Relaxed structures: CsCl

A uniaxial stress strained CsCl along [111]. Positive strain is tensile. The atoms and the rest of the lattice relaxed, so that the only stress is the imposed one.

CsCl (Fm-3m), -1% uniaxial strain along [111], relaxed in PBEsol (VASP):
{"group": "R-3m", "cell": {"a": 4.898, "c": 11.832}, "sites": [["Cl", "3b", 0, 0, 0.5], ["Cs", "3a", 0, 0, 0]]}

CsCl (Fm-3m), -1% uniaxial strain along [111], relaxed in PBE (CP2K):
{"group": "R-3m", "cell": {"a": 5.03, "c": 12.158}, "sites": [["Cl", "3b", 0, 0, 0.5], ["Cs", "3a", 0, 0, 0]]}

CsCl (Fm-3m), -0.5% uniaxial strain along [111], relaxed in PBEsol (VASP):
{"group": "R-3m", "cell": {"a": 4.889, "c": 11.892}, "sites": [["Cl", "3b", 0, 0, 0.5], ["Cs", "3a", 0, 0, 0]]}

CsCl (Fm-3m), -0.5% uniaxial strain along [111], relaxed in PBE (CP2K):
{"group": "R-3m", "cell": {"a": 5.022, "c": 12.219}, "sites": [["Cl", "3b", 0, 0, 0.5], ["Cs", "3a", 0, 0, 0]]}

CsCl (Fm-3m), +0.5% uniaxial strain along [111], relaxed in PBEsol (VASP):
{"group": "R-3m", "cell": {"a": 4.87, "c": 12.011}, "sites": [["Cl", "3b", 0, 0, 0.5], ["Cs", "3a", 0, 0, 0]]}

CsCl (Fm-3m), +0.5% uniaxial strain along [111], relaxed in PBE (CP2K):
{"group": "R-3m", "cell": {"a": 5.005, "c": 12.342}, "sites": [["Cl", "3b", 0, 0, 0.5], ["Cs", "3a", 0, 0, 0]]}

CsCl (Fm-3m), +1% uniaxial strain along [111], relaxed in PBEsol (VASP):
{"group": "R-3m", "cell": {"a": 4.861, "c": 12.071}, "sites": [["Cl", "3b", 0, 0, 0.5], ["Cs", "3a", 0, 0, 0]]}

CsCl (Fm-3m), +1% uniaxial strain along [111], relaxed in PBE (Quantum ESPRESSO):
{"group": "R-3m", "cell": {"a": 4.981, "c": 12.366}, "sites": [["Cl", "3b", 0, 0, 0.5], ["Cs", "3a", 0, 0, 0]]}

CsCl (Fm-3m), +1% uniaxial strain along [111], other dimensions held, relaxed in PBEsol (VASP):
{"group": "R-3m", "cell": {"a": 4.879, "c": 12.071}, "sites": [["Cl", "3b", 0, 0, 0.5], ["Cs", "3a", 0, 0, 0]]}

CsCl (Fm-3m), +1% uniaxial strain along [111], other dimensions held, relaxed in PBE (CP2K):
{"group": "R-3m", "cell": {"a": 5.013, "c": 12.403}, "sites": [["Cl", "3b", 0, 0, 0.5], ["Cs", "3a", 0, 0, 0]]}
